Relaxed structures: SeF4

In SeF4, every F atom was replaced by H, Cl or Br. Each began in the structure of SeF4, and the atoms and the lattice relaxed within its symmetry.

SeCl4 (P212121), relaxed in PBE+D3(BJ) (VASP):
{"group": "P2_12_12_1", "cell": {"a": 6.318, "b": 7.039, "c": 11.841}, "sites": [["Cl", "4a", 0.0189, 0.1593, 0.7098], ["Cl", "4a", 0.0261, 0.0887, 0.2295], ["Cl", "4a", 0.1745, 0.3783, 0.0193], ["Cl", "4a", 0.1754, 0.904, 0.9861], ["Se", "4a", 0.2036, 0.9037, 0.6148]]}

SeCl4 (P212121), relaxed in LDA (SIESTA):
{"group": "P2_12_12_1", "cell": {"a": 6.021, "b": 6.692, "c": 11.022}, "sites": [["Cl", "4a", 0.011, 0.5999, 0.2599], ["Cl", "4a", 0.026, 0.1764, 0.7187], ["Cl", "4a", 0.1494, 0.8933, 0.9758], ["Cl", "4a", 0.1687, 0.4012, 0.0104], ["Se", "4a", 0.2197, 0.8958, 0.6167]]}

SeBr4 (P212121), relaxed in PBE+D3(BJ) (VASP):
{"group": "P2_12_12_1", "cell": {"a": 6.696, "b": 7.431, "c": 12.386}, "sites": [["Br", "4a", 0.0012, 0.0661, 0.2309], ["Br", "4a", 0.0219, 0.1794, 0.7025], ["Br", "4a", 0.1415, 0.8897, 0.9679], ["Br", "4a", 0.1557, 0.3787, 0.0183], ["Se", "4a", 0.2328, 0.9114, 0.6074]]}

SeBr4 (P212121), relaxed in LDA (SIESTA):
{"group": "P2_12_12_1", "cell": {"a": 6.439, "b": 7.121, "c": 11.575}, "sites": [["Br", "4a", 0.0228, 0.588, 0.2547], ["Br", "4a", 0.0228, 0.174, 0.7187], ["Br", "4a", 0.132, 0.8854, 0.9657], ["Br", "4a", 0.1582, 0.4012, 0.0061], ["Se", "4a", 0.24, 0.8969, 0.6134]]}
